Computed properties of Sn2P2TeSe (Imm2)

This crystal was built from Zr2As2TeSe (Imm2) by replacing As by P, then replacing Zr by Sn.

r2SCAN: meta-GGA DFT (our DFT code), gave the structure
PBEsol: plane-wave DFT (our DFT code), relaxed for itself
PET-OMat-S: machine-learned potential, relaxed for itself

Computing times, on virtual CPUs of a shared AMD EPYC server
Method | k-points | One run
r2SCAN (our DFT code) | 11×11×11 | 4.5 min on 1 CPU
PBEsol (our DFT code) | 11×11×11 | 2.3 min on 1 CPU
MS2 (VASP) | 11×11×11 | not given
HISS+SOC (our DFT code) | 6×6×6 | 3.4 min on 12 CPUs
HSE06 (our DFT code) | 10×10×10 | 69 s on 16 CPUs
PET-OMat-S | n/a | under 1 s on 1 CPU
One run is the wall time to compute the 6-atom cell from scratch, at fixed geometry with those k-points, plus any analysis of its bands, orbitals and charges, which differs between methods.

The cell's proportions changed by 34% as it relaxed. A machine-learned potential finds that this structure, once disturbed, distorts and gains at least 87 meV per atom. The formation energy's elemental references include orthorhombic P. The density of states is a broadened average over interpolated bands, and can be 20% or more from the value at the Fermi level itself.

The crystal is orthorhombic, Imm2 (No. 44), with a = 3.739 Å, b = 4.906 Å, c = 16.941 Å. Its sites are P 4d (0, 0.212, 0.3779); Se 2b (0, 1/2, 0.1279); Sn 2a (0, 0, 0.9725), 2a (0, 0, 0.7725); Te 2b (1/2, 0, 0.1325).

Property | r2SCAN | PBEsol | PET-OMat-S
Formation energy (eV/atom) | 0.175 | 0.074 | 0.081
Volume per atom (Å³) | 25.90 | 24.79 | 26.17
Density of states at E_F (states/eV per atom) | 0.40 | 0.41 | n/a
Highest phonon at Γ (cm⁻¹) | 505 | 491 | 482

It has no band gap in r2SCAN. It has none in HSE06 either.

At 0 K, r2SCAN finds a vibration that is very soft or unstable. In r2SCAN it is unstable against its elements.